Crystal record: TiZrW2Si2 (I4mm)

TiZrW2Si2 was modelled from HfZrTa2Si2 (I4mm) by replacing Hf by Ti, then replacing Ta by W.

How was it computed?
Structure relaxed by r2SCAN in our DFT code. Relaxed separately: the hybrid HSE06 (our DFT code) and the machine-learned potential MACE-MPA-0.

Computing times, on virtual CPUs of a shared AMD EPYC server
Method | k-points | One run
r2SCAN (our DFT code) | 10×10×10 | 81 s on 1 CPU
r2SCAN (VASP) | 10×10×10 | not given
r2SCAN+SOC (our DFT code) | 10×10×10 | 2.1 min on 1 CPU
HSE06 (our DFT code) | 8×8×8 | 42 s on 6 CPUs
MACE-MPA-0 | n/a | under 1 s on 1 CPU
PBEsol+DMFT (w2dynamics) | 10×10×10 | not given
One run is the wall time to compute the 6-atom cell from scratch, at fixed geometry with those k-points, plus any analysis of its bands, orbitals and charges, which differs between methods. DMFT's k-points and times are for primitive cells, which can have fewer atoms, and one run covers its bands and all the iterations of its loop.

A machine-learned potential finds that this structure, once disturbed, distorts and gains at least 16 meV per atom. HSE06 tends to make a metal's bands too wide and its moments too large, so a GGA is often nearer to measurement. The density of states is a broadened average over interpolated bands, and can be 20% or more from the value at the Fermi level itself.

What does the calculation predict?
Property | Method and value
Formation energy (eV/atom) | r2SCAN gives −0.505, HSE06 gives −0.521, MACE-MPA-0 gives −0.494
Volume per atom (Å³) | r2SCAN gives 16.52, HSE06 gives 16.38, MACE-MPA-0 gives 16.60
Density of states at E_F (states/eV per atom) | r2SCAN gives 0.47, HSE06 gives 0.35
Highest phonon at Γ (cm⁻¹) | r2SCAN gives 394, HSE06 gives 405, MACE-MPA-0 gives 357

It has no band gap in r2SCAN, and the states at the Fermi level are mainly W d and Ti d. It has none in HSE06 either. N12 in the program VASP disagrees on the formation energy, giving −0.654 eV/atom. Dynamical mean-field theory (PBEsol+DMFT in w2dynamics; U = 3.7 eV and J = 0.57 eV on Ti d) describes the paramagnet at 600 K. Such results depend on U and J. The paramagnet is a Fermi liquid. It has a mass enhancement of 1.1 and no large unscreened d moment.

What is known of its stability?
At 0 K, r2SCAN finds no imaginary vibration at the zone centre, though PBEsol in our DFT code finds almost no stiffness against one strain.

Where are the atoms?
The crystal is tetragonal (I4mm). Its primitive cell in POSCAR format:
TiZrW2Si2
1.0
0 -3.761 0
-3.761 0 0
1.8805 -1.8805 -7.0071
Si Zr Ti W
2 1 1 2
Direct
0.5427 0.4573 0.9147
0.8109 0.1891 0.3782
0.3511 0.6489 0.2978
0.007 0.993 0.9859
0.6754 0.8246 0.6493
0.1754 0.3246 0.6493